Cd6S5Se (C222)

This crystal was modelled from Zn6S5Se (C222; itself made from ZnS by substitution) by replacing Zn by Cd.

The geometry is from r2SCAN (our DFT code, 500 eV cutoff) under symmetry constraints. Single-point runs followed with the hybrid HSE06 (VASP).

Computing times, on virtual CPUs of a shared AMD EPYC server
Method | k-points | One run
r2SCAN (our DFT code) | 5×5×5 | 2.4 min on 1 CPU
r2SCAN+rVV10 (VASP) | 5×5×5 | not given
LMBJ (VASP) | 5×5×5 | not given
M06-HF (VASP) | 3×3×3 | not given
HSE06 (VASP) | 3×3×3 | not given
One run is the wall time to compute the 12-atom cell from scratch, at fixed geometry with those k-points, plus any analysis of its bands, orbitals and charges, which differs between methods.

The formation energy's elemental references include the S8 molecule. For the thermal conductivity, force constants were fitted to randomly displaced supercells, with k-meshes of their own, for the phonons' Boltzmann equation with three-phonon, four-phonon and isotope scattering. The crystal is perfect, ordered and at its 0 K volume, and conduction and scattering by electrons are left out. With r2SCAN or PBEsol, half of about 90 measured crystals came within a fifth and nine in ten within a factor of 2, not counting the softest and most anharmonic, for which no value is given. A random alloy can conduct several times less than an ordered one, and tens of times less if its masses differ widely. A learned potential lacks long-range dipole forces, and is typically 10 to 25% from DFT.

The crystal is orthorhombic (C222). Its primitive cell in extended XYZ format, in Å:
12
Lattice="2.9608 -8.876 0 2.9608 8.876 0 0 0 5.9209" pbc="T T T"
S 2.961 0 2.96
S 2.961 -5.882 2.96
S 2.961 5.882 2.96
S 2.961 2.974 0
S 2.961 -2.974 0
Cd 1.48 4.438 4.458
Cd 1.515 -1.528 4.396
Cd 4.406 1.528 4.396
Cd 1.48 -4.438 1.463
Cd 4.406 -1.528 1.524
Cd 1.515 1.528 1.524
Se 0 0 0

At 0 K, r2SCAN finds no imaginary vibration at the zone centre.

Method | Band gap (eV) | Formation energy (eV/atom) | Volume per atom (Å³) | Mean lattice thermal conductivity at 300 K (W/(m K))
r2SCAN | 1.44 | −0.813 | 25.93 | 9.2
HSE06 | 2.00 | n/a | n/a | n/a

In r2SCAN the gap is direct; the valence edge is mainly S p and Se p; the conduction edge is mainly Cd s and S s. M06-HF typically makes a semiconductor's gap 4.5 eV too wide. The hybrid M06-HF in the program VASP disagrees on the band gap, giving 6.57 eV. LDA in the program GPAW disagrees on the band gap, giving 0.69 eV.